Ag2AlInW4O16 (P2)

This crystal was modelled from AgInW2O8 (P2/c) by replacing 50% of the In by Al in an ordered pattern.

How was it computed?
We optimised the atoms and lattice with plane-wave r2SCAN in VASP, keeping the symmetry. We then ran the hybrid HSE03 (VASP) on the result. For comparison we relaxed it with PBEsol (VASP).

Computing times, on virtual CPUs of a shared AMD EPYC server
Method | k-points | One run
r2SCAN (VASP) | 2×4×4 | not given
r2SCAN (GPAW) | 2×4×4 | 49 min on 8 CPUs
PBEsol (VASP) | 2×4×4 | not given
SCAN (VASP) | 2×4×4 | not given
HSE03 (VASP) | 1×2×3 | not given
One run is the wall time to compute the 24-atom cell from scratch, at fixed geometry with those k-points, plus any analysis of its bands, orbitals and charges, which differs between methods.

Spin-orbit coupling is left out of the properties listed below, though the crystal holds W.

What does the calculation predict?
Property | r2SCAN | HSE03 | PBEsol
Band gap (eV) | 2.29 | 3.06 | 1.87
Formation energy (eV/atom) | −2.113 | n/a | −1.965
Volume per atom (Å³) | 12.12 | n/a | 11.95
Harmonic-mean electron mass (m_e) | 3.187 | n/a | 2.913

In r2SCAN the gap is indirect; the valence edge is mainly Ag d and O p; the conduction edge is mainly W d.

What is known of its stability?
At 0 K, the machine-learned potential PET-MAD-S 1.6+D3(BJ) finds no imaginary vibration in a supercell of 48 atoms. Its r2SCAN energy of mixing from AgInW2O8 and AgAlW2O8 in the P2/c structure is +14 meV/atom.

Where are the atoms?
The crystal is monoclinic, P2 (No. 3), with a = 4.989 Å, b = 5.780 Å, c = 10.084 Å, β = 90.4°. Its sites are O 2e (0.316, 0.887, 0.6290), 2e (0.373, 0.384, 0.1579), 2e (0.179, 0.126, 0.3808), 2e (0.806, 0.096, 0.1726), 2e (0.133, 0.609, 0.3893), 2e (0.309, 0.912, 0.1769), 2e (0.132, 0.631, 0.8544), 2e (0.317, 0.361, 0.6033); Ag 1a (0, 0.310, 0), 1c (1/2, 0.691, 0); Al 1b (0, 0.324, 1/2); In 1d (1/2, 0.660, 1/2); W 2e (0.499, 0.180, 0.2692), 2e (0.003, 0.821, 0.7357).